Relaxed structures: CdSeO3

Biaxial strain was applied to CdSeO3 in the (010) plane. Positive strain is tensile. The atoms and the rest of the lattice relaxed, so that the only stress is the imposed one.

CdSeO3 (Pnma), relaxed in PBEsol (GPAW):
{"group": "Pnma", "cell": {"a": 6.269, "b": 8.06, "c": 5.313}, "sites": [["Cd", "4a", 0, 0, 0], ["O", "4c", 0.0934, 0.25, 0.2014], ["O", "8d", 0.1744, 0.0852, 0.6341], ["Se", "4c", 0.0256, 0.25, 0.5162]]}

CdSeO3 (Pnma), +0.8% biaxial strain in the (010) plane, relaxed in PBEsol (GPAW):
{"group": "Pnma", "cell": {"a": 6.319, "b": 7.98, "c": 5.356}, "sites": [["Cd", "4a", 0, 0, 0], ["O", "4c", 0.0938, 0.25, 0.2029], ["O", "8d", 0.1747, 0.0839, 0.6334], ["Se", "4c", 0.0268, 0.25, 0.5157]]}

CdSeO3 (Pnma), +1.6% biaxial strain in the (010) plane, relaxed in PBEsol (GPAW):
{"group": "Pnma", "cell": {"a": 6.369, "b": 7.905, "c": 5.398}, "sites": [["Cd", "4a", 0, 0, 0], ["O", "4c", 0.0938, 0.25, 0.2041], ["O", "8d", 0.1749, 0.0826, 0.6324], ["Se", "4c", 0.028, 0.25, 0.5152]]}

CdSeO3 (Pnma), +2.4% biaxial strain in the (010) plane, relaxed in PBEsol (GPAW):
{"group": "Pnma", "cell": {"a": 6.419, "b": 7.835, "c": 5.441}, "sites": [["Cd", "4a", 0, 0, 0], ["O", "4c", 0.0936, 0.25, 0.2052], ["O", "8d", 0.1753, 0.0814, 0.6311], ["Se", "4c", 0.0291, 0.25, 0.5146]]}

CdSeO3 (Pnma), +2.4% biaxial strain in the (010) plane, other dimensions held, relaxed in PBEsol (GPAW):
{"group": "Pnma", "cell": {"a": 6.419, "b": 8.06, "c": 5.441}, "sites": [["Cd", "4a", 0, 0, 0], ["O", "4c", 0.0926, 0.25, 0.204], ["O", "8d", 0.1784, 0.0845, 0.6298], ["Se", "4c", 0.0336, 0.25, 0.5148]]}
